Relaxed structures: UFeGa

A uniaxial stress strained UFeGa along [0001]. Positive strain is tensile. Indices refer to the conventional cell of the ordered crystal (P-62m). The atoms and the rest of the lattice relaxed, so that the only stress is the imposed one.

UFeGa (P-62m), spin-polarized, unstable to distortion according to a learned potential, relaxed in PBEsol:
{"group": "P-62m", "cell": {"a": 6.433, "c": 3.916}, "sites": [["Fe", "1b", 0, 0, 0.5], ["Fe", "2c", "1/3", "2/3", 0], ["Ga", "3f", 0, 0.7635, 0], ["U", "3g", 0, 0.4234, 0.5]]}

UFeGa (P-62m), +0.8% uniaxial strain along [0001], spin-polarized, relaxed in PBEsol:
{"group": "P-62m", "cell": {"a": 6.411, "c": 3.947}, "sites": [["Fe", "1b", 0, 0, 0.5], ["Fe", "2c", "1/3", "2/3", 0], ["Ga", "3f", 0, 0.7638, 0], ["U", "3g", 0, 0.4238, 0.5]]}

UFeGa (P-62m), +1.6% uniaxial strain along [0001], spin-polarized, relaxed in PBEsol:
{"group": "P-62m", "cell": {"a": 6.391, "c": 3.979}, "sites": [["Fe", "1b", 0, 0, 0.5], ["Fe", "2c", "1/3", "2/3", 0], ["Ga", "3f", 0, 0.7639, 0], ["U", "3g", 0, 0.4242, 0.5]]}

UFeGa (P-62m), +2.4% uniaxial strain along [0001], spin-polarized, relaxed in PBEsol:
{"group": "P-62m", "cell": {"a": 6.371, "c": 4.01}, "sites": [["Fe", "1b", 0, 0, 0.5], ["Fe", "2c", "1/3", "2/3", 0], ["Ga", "3f", 0, 0.7641, 0], ["U", "3g", 0, 0.4246, 0.5]]}

UFeGa (P-62m), +2.4% uniaxial strain along [0001], other dimensions held, spin-polarized, relaxed in PBEsol:
{"group": "P-62m", "cell": {"a": 6.433, "c": 4.01}, "sites": [["Fe", "1b", 0, 0, 0.5], ["Fe", "2c", "1/3", "2/3", 0], ["Ga", "3f", 0, 0.7638, 0], ["U", "3g", 0, 0.424, 0.5]]}
